Relaxed structures: YScInN3

Films of YScInN3 with (100) faces were cut to different thicknesses. Each has the bulk's composition, and bare surfaces. Indices refer to the conventional cell of the ordered crystal (C2/m). The in-plane lattice was held at the bulk's, and all atoms relaxed.

YScInN3 (C2/m), relaxed in r2SCAN (VASP):
{"group": "C2/m", "cell": {"a": 10.394, "b": 4.736, "c": 6.671, "beta": 108.48}, "sites": [["In", "4i", 0.0023, 0, 0.2569], ["N", "4i", 0.0011, 0.5, 0.735], ["N", "4i", 0.1699, 0, 0.5783], ["N", "4i", 0.1711, 0, 0.0943], ["Sc", "4i", 0.1641, 0.5, 0.5797], ["Y", "4i", 0.167, 0.5, 0.0871]]}

YScInN3 (C2/m), relaxed in PBEsol (VASP):
{"group": "C2/m", "cell": {"a": 10.324, "b": 4.705, "c": 6.634, "beta": 108.52}, "sites": [["In", "4i", 0.002, 0, 0.2567], ["N", "4i", 0.0011, 0.5, 0.7351], ["N", "4i", 0.171, 0, 0.5786], ["N", "4i", 0.1729, 0, 0.0956], ["Sc", "4i", 0.1645, 0.5, 0.5801], ["Y", "4i", 0.1669, 0.5, 0.0871]]}

The (100) surface of YScInN3 (C2/m), 4.9 Å film, relaxed in r2SCAN (VASP):
12
Lattice="4.7359 0 0 0 6.6712 0 0 0 16.386" pbc="T T F"
N 2.368 1.687 6.592
Y 0 5.022 6.561
N 2.368 5.022 6.626
Sc 0 1.687 6.746
In 2.368 0.028 8.193
N 0 0.093 8.193
N 0 3.28 8.193
In 2.368 3.345 8.193
Sc 0 1.687 9.64
N 2.368 1.687 9.794
Y 0 5.022 9.825
N 2.368 5.022 9.76

The (100) surface of YScInN3 (C2/m), 4.9 Å film, relaxed in PBEsol (VASP):
12
Lattice="4.7046 0 0 0 6.6342 0 0 0 16.386" pbc="T T F"
N 2.352 1.677 6.592
Y 0 4.994 6.578
N 2.352 4.994 6.631
Sc 0 1.677 6.753
In 2.352 0.03 8.193
N 0 0.09 8.193
N 0 3.265 8.193
In 2.352 3.324 8.193
Sc 0 1.677 9.633
N 2.352 1.677 9.794
Y 0 4.994 9.808
N 2.352 4.994 9.755

The (100) surface of YScInN3 (C2/m), 9.8 Å film, relaxed in r2SCAN (VASP):
24
Lattice="4.7359 0 0 0 6.6712 0 0 0 21.2807" pbc="T T F"
N 2.368 1.553 6.546
Y 0 4.927 6.551
N 2.368 4.9 6.647
Sc 0 1.586 6.781
In 2.368 3.185 8.001
N 0 3.207 8.082
In 2.368 6.609 8.052
N 0 6.652 8.06
Y 0 5.03 9.842
N 2.368 1.646 9.884
Sc 0 1.668 9.925
N 2.368 5.133 9.978
N 0 3.262 11.303
N 0 0.078 11.396
Sc 2.368 0.057 11.355
Y 2.368 3.365 11.439
N 2.368 1.743 13.221
In 0 1.787 13.229
N 2.368 5.189 13.198
In 0 5.21 13.28
Sc 2.368 0.138 14.5
N 0 3.496 14.633
N 0 0.171 14.734
Y 2.368 3.469 14.73

The (100) surface of YScInN3 (C2/m), 9.8 Å film, relaxed in PBEsol (VASP):
24
Lattice="4.7046 0 0 0 6.6342 0 0 0 21.2807" pbc="T T F"
N 2.352 1.603 6.559
Y 0 4.949 6.582
N 2.352 4.931 6.672
Sc 0 1.626 6.806
In 2.352 3.223 8.03
N 0 0.028 8.085
N 0 3.233 8.101
In 2.352 6.63 8.075
Y 0 5.011 9.844
N 2.352 1.631 9.897
Sc 0 1.662 9.927
N 2.352 5.095 9.998
N 0 3.254 11.283
N 0 0.083 11.383
Sc 2.352 0.052 11.353
Y 2.352 3.338 11.437
In 0 1.719 13.206
N 2.352 1.687 13.196
N 2.352 5.116 13.179
In 0 5.126 13.25
Sc 2.352 0.089 14.475
N 0 3.418 14.608
N 0 0.111 14.722
Y 2.352 3.4 14.699

The (100) surface of YScInN3 (C2/m), 14.7 Å film, relaxed in r2SCAN (VASP):
36
Lattice="4.7359 0 0 0 6.6712 0 0 0 26.1755" pbc="T T F"
N 2.368 1.631 6.536
Y 0 4.997 6.528
N 2.368 4.982 6.625
Sc 0 1.652 6.764
In 2.368 3.271 8.001
In 2.368 0.01 8.058
N 0 0.052 8.071
N 0 3.263 8.077
N 2.368 1.637 9.843
Y 0 5.038 9.799
Sc 0 1.661 9.874
N 2.368 5.104 9.914
Sc 2.368 0.027 11.435
N 0 0.075 11.395
N 0 3.281 11.365
Y 2.368 3.344 11.428
N 2.368 1.61 13.101
In 0 1.66 13.074
In 0 5.087 13.101
N 2.368 5.136 13.075
Sc 2.368 0.048 14.74
Y 2.368 3.403 14.748
N 0 0 14.78
N 0 3.465 14.811
N 2.368 1.642 16.262
Sc 0 5.086 16.301
N 2.368 5.109 16.332
Y 0 1.709 16.377
N 0 0.023 18.105
In 2.368 0.065 18.117
N 0 3.484 18.098
In 2.368 3.475 18.174
Sc 0 5.095 19.412
Y 0 1.75 19.647
N 2.368 1.764 19.551
N 2.368 5.115 19.639

The (100) surface of YScInN3 (C2/m), 14.7 Å film, relaxed in PBEsol (VASP):
36
Lattice="4.7046 0 0 0 6.6342 0 0 0 26.1755" pbc="T T F"
N 2.352 1.633 6.563
Y 0 4.979 6.575
N 2.352 4.964 6.663
Sc 0 1.653 6.804
In 2.352 3.26 8.041
In 2.352 0.022 8.095
N 0 0.061 8.106
N 0 3.254 8.113
Y 0 5.014 9.82
N 2.352 1.63 9.875
Sc 0 1.655 9.9
N 2.352 5.08 9.954
Sc 2.352 0.029 11.447
N 0 0.079 11.398
N 0 3.267 11.361
Y 2.352 3.327 11.442
N 2.352 1.601 13.1
In 0 1.653 13.078
In 0 5.056 13.097
N 2.352 5.108 13.076
Sc 2.352 0.045 14.729
Y 2.352 3.382 14.734
N 0 3.442 14.815
N 0 6.63 14.778
N 2.352 1.63 16.221
Sc 0 5.054 16.276
N 2.352 5.079 16.3
Y 0 1.695 16.356
N 0 0.014 18.07
In 2.352 0.053 18.081
In 2.352 3.449 18.134
N 0 3.455 18.063
Sc 0 5.056 19.371
N 2.352 1.745 19.512
Y 0 1.73 19.6
N 2.352 5.077 19.613
